Relaxed structures: ScCu4As2

In ScCu4As2, every Cu atom was replaced by Ni, Zn or Au. Each began in the structure of ScCu4As2, and the atoms and the lattice relaxed within its symmetry.

ScCu4As2 (P42/mnm), relaxed in optPBE-vdW (VASP):
{"group": "P4_2/mnm", "cell": {"a": 7.374, "c": 3.92}, "sites": [["As", "4f", 0.2031, 0.7969, 0.5], ["Cu", "8i", 0.0928, 0.3473, 0.5], ["Sc", "2a", 0, 0, 0]]}

ScNi4As2 (P42/mnm), relaxed in r2SCAN (VASP):
{"group": "P4_2/mnm", "cell": {"a": 7.05, "c": 3.715}, "sites": [["As", "4f", 0.2177, 0.7823, 0.5], ["Ni", "8i", 0.0887, 0.3445, 0.5], ["Sc", "2a", 0, 0, 0]]}

ScNi4As2 (P42/mnm), relaxed in PBEsol (VASP):
{"group": "P4_2/mnm", "cell": {"a": 6.997, "c": 3.717}, "sites": [["As", "4f", 0.2172, 0.7828, 0.5], ["Ni", "8i", 0.0903, 0.3458, 0.5], ["Sc", "2a", 0, 0, 0]]}

ScNi4As2 (P42/mnm), relaxed in optPBE-vdW (VASP):
{"group": "P4_2/mnm", "cell": {"a": 7.132, "c": 3.785}, "sites": [["As", "4f", 0.2166, 0.7834, 0.5], ["Ni", "8i", 0.09, 0.3455, 0.5], ["Sc", "2a", 0, 0, 0]]}

ScZn4As2 (P42/mnm), unstable to distortion according to a learned potential, relaxed in PBEsol (VASP):
{"group": "P4_2/mnm", "cell": {"a": 8.01, "c": 3.794}, "sites": [["As", "4f", 0.1781, 0.8219, 0.5], ["Sc", "2a", 0, 0, 0], ["Zn", "8i", 0.0961, 0.3597, 0.5]]}

ScZn4As2 (P42/mnm), unstable to distortion according to a learned potential, relaxed in optPBE-vdW (VASP):
{"group": "P4_2/mnm", "cell": {"a": 8.301, "c": 3.866}, "sites": [["As", "4f", 0.1701, 0.8299, 0.5], ["Sc", "2a", 0, 0, 0], ["Zn", "8i", 0.0978, 0.3604, 0.5]]}

ScAu4As2 (P42/mnm), unstable to distortion according to a learned potential, relaxed in PBEsol (VASP):
{"group": "P4_2/mnm", "cell": {"a": 8.061, "c": 4.016}, "sites": [["As", "4f", 0.1716, 0.8284, 0.5], ["Au", "8i", 0.1079, 0.352, 0.5], ["Sc", "2a", 0, 0, 0]]}

ScAu4As2 (P42/mnm), unstable to distortion according to a learned potential, relaxed in optPBE-vdW (VASP):
{"group": "P4_2/mnm", "cell": {"a": 8.279, "c": 4.087}, "sites": [["As", "4f", 0.1667, 0.8333, 0.5], ["Au", "8i", 0.1097, 0.3536, 0.5], ["Sc", "2a", 0, 0, 0]]}

ScAu4As2 (P42/mnm), held on the lattice of ScCu4As2, relaxed in r2SCAN (VASP):
{"group": "P4_2/mnm", "cell": {"a": 7.27, "c": 3.851}, "sites": [["As", "4f", 0.1692, 0.8308, 0.5], ["Au", "8i", 0.1105, 0.3531, 0.5], ["Sc", "2a", 0, 0, 0]]}

ScAu4As2 (P42/mnm), held on the lattice of ScCu4As2, relaxed in PBEsol (VASP):
{"group": "P4_2/mnm", "cell": {"a": 7.207, "c": 3.837}, "sites": [["As", "4f", 0.1675, 0.8325, 0.5], ["Au", "8i", 0.1123, 0.3551, 0.5], ["Sc", "2a", 0, 0, 0]]}

ScAu4As2 (P42/mnm), held on the lattice of ScCu4As2, relaxed in optPBE-vdW (VASP):
{"group": "P4_2/mnm", "cell": {"a": 7.374, "c": 3.919}, "sites": [["As", "4f", 0.1656, 0.8344, 0.5], ["Au", "8i", 0.1134, 0.3562, 0.5], ["Sc", "2a", 0, 0, 0]]}
